Relaxed structures: LaAu3In4

In LaAu3In4, one Au atom in 12 (5-fold site) was replaced by Pd, Cd or Pt. All runs used one cell of 32 atoms, in which the atoms and the lattice relaxed.

LaAu3In4 (P4/mmm), relaxed in HSE06:
{"group": "P4/mmm", "cell": {"a": 4.547, "c": 9.254}, "sites": [["Au", "1b", 0, 0, 0.5], ["Au", "2h", 0.5, 0.5, 0.1445], ["In", "4i", 0, 0.5, 0.3204], ["La", "1a", 0, 0, 0]]}

LaAu3In4 (P4/mmm), relaxed in HSEsol:
{"group": "P4/mmm", "cell": {"a": 4.498, "c": 9.146}, "sites": [["Au", "1b", 0, 0, 0.5], ["Au", "2h", 0.5, 0.5, 0.1447], ["In", "4i", 0, 0.5, 0.3204], ["La", "1a", 0, 0, 0]]}

Pd substituting for Au (5-fold site) in LaAu3In4 (P4/mmm), 1 in 12, relaxed in r2SCAN:
{"group": "I4mm", "cell": {"a": 9.059, "c": 18.514}, "sites": [["Au", "2a", 0, 0, 0.319], ["Au", "2a", 0, 0, 0.6772], ["Au", "2a", 0, 0, 0.8217], ["Au", "4b", 0, 0.5, 0.1778], ["Au", "4b", 0, 0.5, 0.3224], ["Au", "8c", 0.2499, 0.2499, 0.0002], ["In", "8d", 0, 0.2456, 0.0918], ["In", "8d", 0, 0.2491, 0.4098], ["In", "8d", 0, 0.2497, 0.9103], ["In", "8d", 0, 0.2513, 0.5897], ["La", "8c", 0.2484, 0.2484, 0.2498], ["Pd", "2a", 0, 0, 0.1754]]}

Pd substituting for Au (5-fold site) in LaAu3In4 (P4/mmm), 1 in 12, relaxed in PBEsol:
{"group": "I4mm", "cell": {"a": 8.976, "c": 18.433}, "sites": [["Au", "2a", 0, 0, 0.3186], ["Au", "2a", 0, 0, 0.6777], ["Au", "2a", 0, 0, 0.8211], ["Au", "4b", 0, 0.5, 0.1784], ["Au", "4b", 0, 0.5, 0.3219], ["Au", "8c", 0.2498, 0.2498, 0.0002], ["In", "8d", 0, 0.2457, 0.0921], ["In", "8d", 0, 0.2491, 0.4095], ["In", "8d", 0, 0.2497, 0.9099], ["In", "8d", 0, 0.2512, 0.5901], ["La", "8c", 0.248, 0.248, 0.2496], ["Pd", "2a", 0, 0, 0.1763]]}

Pd substituting for Au (5-fold site) in LaAu3In4 (P4/mmm), 1 in 12, relaxed in HSE06:
{"group": "I4mm", "cell": {"a": 9.07, "c": 18.541}, "sites": [["Au", "2a", 0, 0, 0.3193], ["Au", "2a", 0, 0, 0.6772], ["Au", "2a", 0, 0, 0.8216], ["Au", "4b", 0, 0.5, 0.1779], ["Au", "4b", 0, 0.5, 0.3223], ["Au", "8c", 0.2498, 0.2498, 0.0002], ["In", "8d", 0, 0.2456, 0.0916], ["In", "8d", 0, 0.2494, 0.41], ["In", "8d", 0, 0.2497, 0.9105], ["In", "8d", 0, 0.2513, 0.5896], ["La", "8c", 0.2481, 0.2481, 0.2497], ["Pd", "2a", 0, 0, 0.1752]]}

Pd substituting for Au (5-fold site) in LaAu3In4 (P4/mmm), 1 in 12, relaxed in HSEsol:
{"group": "I4mm", "cell": {"a": 8.976, "c": 18.31}, "sites": [["Au", "2a", 0, 0, 0.3197], ["Au", "2a", 0, 0, 0.677], ["Au", "2a", 0, 0, 0.8218], ["Au", "4b", 0, 0.5, 0.1776], ["Au", "4b", 0, 0.5, 0.3225], ["Au", "8c", 0.2498, 0.2498, 0.0002], ["In", "8d", 0, 0.2456, 0.0915], ["In", "8d", 0, 0.2494, 0.4101], ["In", "8d", 0, 0.2497, 0.9104], ["In", "8d", 0, 0.2513, 0.5896], ["La", "8c", 0.2482, 0.2482, 0.2497], ["Pd", "2a", 0, 0, 0.1754]]}

Cd substituting for Au (5-fold site) in LaAu3In4 (P4/mmm), 1 in 12, relaxed in r2SCAN:
{"group": "I4mm", "cell": {"a": 9.136, "c": 18.409}, "sites": [["Au", "2a", 0, 0, 0.3229], ["Au", "2a", 0, 0, 0.6785], ["Au", "2a", 0, 0, 0.8239], ["Au", "4b", 0, 0.5, 0.1777], ["Au", "4b", 0, 0.5, 0.3227], ["Au", "8c", 0.2487, 0.2487, 0.4994], ["Cd", "2a", 0, 0, 0.1802], ["In", "8d", 0, 0.2487, 0.5901], ["In", "8d", 0, 0.2498, 0.4092], ["In", "8d", 0, 0.2506, 0.9105], ["In", "8d", 0, 0.2545, 0.0881], ["La", "8c", 0.2442, 0.2442, 0.7511]]}

Cd substituting for Au (5-fold site) in LaAu3In4 (P4/mmm), 1 in 12, relaxed in PBEsol:
{"group": "I4mm", "cell": {"a": 9.055, "c": 18.316}, "sites": [["Au", "2a", 0, 0, 0.3226], ["Au", "2a", 0, 0, 0.6789], ["Au", "2a", 0, 0, 0.8234], ["Au", "4b", 0, 0.5, 0.1781], ["Au", "4b", 0, 0.5, 0.3221], ["Au", "8c", 0.2488, 0.2488, 0.4994], ["Cd", "2a", 0, 0, 0.1804], ["In", "8d", 0, 0.2488, 0.5905], ["In", "8d", 0, 0.25, 0.409], ["In", "8d", 0, 0.2506, 0.9101], ["In", "8d", 0, 0.2541, 0.0885], ["La", "8c", 0.2442, 0.2442, 0.7511]]}

Cd substituting for Au (5-fold site) in LaAu3In4 (P4/mmm), 1 in 12, relaxed in HSE06:
{"group": "I4mm", "cell": {"a": 9.137, "c": 18.474}, "sites": [["Au", "2a", 0, 0, 0.1787], ["Au", "2a", 0, 0, 0.3237], ["Au", "2a", 0, 0, 0.8231], ["Au", "4b", 0, 0.5, 0.1778], ["Au", "4b", 0, 0.5, 0.3224], ["Au", "8c", 0.2488, 0.2488, 0.9994], ["Cd", "2a", 0, 0, 0.6806], ["In", "8d", 0, 0.2485, 0.09], ["In", "8d", 0, 0.25, 0.9095], ["In", "8d", 0, 0.2505, 0.4105], ["In", "8d", 0, 0.2548, 0.5877], ["La", "8c", 0.244, 0.244, 0.2513]]}

Cd substituting for Au (5-fold site) in LaAu3In4 (P4/mmm), 1 in 12, relaxed in HSEsol:
{"group": "I4mm", "cell": {"a": 9.029, "c": 18.271}, "sites": [["Au", "2a", 0, 0, 0.323], ["Au", "2a", 0, 0, 0.6786], ["Au", "2a", 0, 0, 0.8237], ["Au", "4b", 0, 0.5, 0.1777], ["Au", "4b", 0, 0.5, 0.3225], ["Au", "8c", 0.249, 0.249, 0.4995], ["Cd", "2a", 0, 0, 0.1805], ["In", "8d", 0, 0.2486, 0.59], ["In", "8d", 0, 0.25, 0.4096], ["In", "8d", 0, 0.2505, 0.9105], ["In", "8d", 0, 0.2544, 0.088], ["La", "8c", 0.2443, 0.2443, 0.7511]]}

Pt substituting for Au (5-fold site) in LaAu3In4 (P4/mmm), 1 in 12, relaxed in r2SCAN:
{"group": "I4mm", "cell": {"a": 9.05, "c": 18.546}, "sites": [["Au", "2a", 0, 0, 0.3213], ["Au", "2a", 0, 0, 0.6771], ["Au", "2a", 0, 0, 0.8209], ["Au", "4b", 0, 0.5, 0.1778], ["Au", "4b", 0, 0.5, 0.3223], ["Au", "8c", 0.2494, 0.2494, 0.0003], ["In", "8d", 0, 0.2456, 0.0915], ["In", "8d", 0, 0.2493, 0.9098], ["In", "8d", 0, 0.2498, 0.4105], ["In", "8d", 0, 0.2512, 0.5899], ["La", "8c", 0.2446, 0.2446, 0.2488], ["Pt", "2a", 0, 0, 0.1775]]}

Pt substituting for Au (5-fold site) in LaAu3In4 (P4/mmm), 1 in 12, relaxed in PBEsol:
{"group": "I4mm", "cell": {"a": 8.968, "c": 18.474}, "sites": [["Au", "2a", 0, 0, 0.321], ["Au", "2a", 0, 0, 0.6776], ["Au", "2a", 0, 0, 0.8203], ["Au", "4b", 0, 0.5, 0.1784], ["Au", "4b", 0, 0.5, 0.3217], ["Au", "8c", 0.2493, 0.2493, 0.0003], ["In", "8d", 0, 0.2459, 0.0918], ["In", "8d", 0, 0.2493, 0.9094], ["In", "8d", 0, 0.2499, 0.4102], ["In", "8d", 0, 0.2511, 0.5902], ["La", "8c", 0.2444, 0.2444, 0.2487], ["Pt", "2a", 0, 0, 0.1784]]}

Pt substituting for Au (5-fold site) in LaAu3In4 (P4/mmm), 1 in 12, relaxed in HSE06:
{"group": "I4mm", "cell": {"a": 9.062, "c": 18.566}, "sites": [["Au", "2a", 0, 0, 0.3211], ["Au", "2a", 0, 0, 0.6771], ["Au", "2a", 0, 0, 0.8209], ["Au", "4b", 0, 0.5, 0.1778], ["Au", "4b", 0, 0.5, 0.3223], ["Au", "8c", 0.2495, 0.2495, 0.0003], ["In", "8d", 0, 0.2453, 0.0914], ["In", "8d", 0, 0.2493, 0.91], ["In", "8d", 0, 0.2497, 0.4106], ["In", "8d", 0, 0.2512, 0.5897], ["La", "8c", 0.244, 0.244, 0.2487], ["Pt", "2a", 0, 0, 0.1771]]}

Pt substituting for Au (5-fold site) in LaAu3In4 (P4/mmm), 1 in 12, relaxed in HSEsol:
{"group": "I4mm", "cell": {"a": 8.966, "c": 18.347}, "sites": [["Au", "2a", 0, 0, 0.3215], ["Au", "2a", 0, 0, 0.677], ["Au", "2a", 0, 0, 0.8211], ["Au", "4b", 0, 0.5, 0.1777], ["Au", "4b", 0, 0.5, 0.3224], ["Au", "8c", 0.2494, 0.2494, 0.0003], ["In", "8d", 0, 0.2455, 0.0913], ["In", "8d", 0, 0.2493, 0.91], ["In", "8d", 0, 0.2498, 0.4107], ["In", "8d", 0, 0.2512, 0.5897], ["La", "8c", 0.2444, 0.2444, 0.2487], ["Pt", "2a", 0, 0, 0.1773]]}
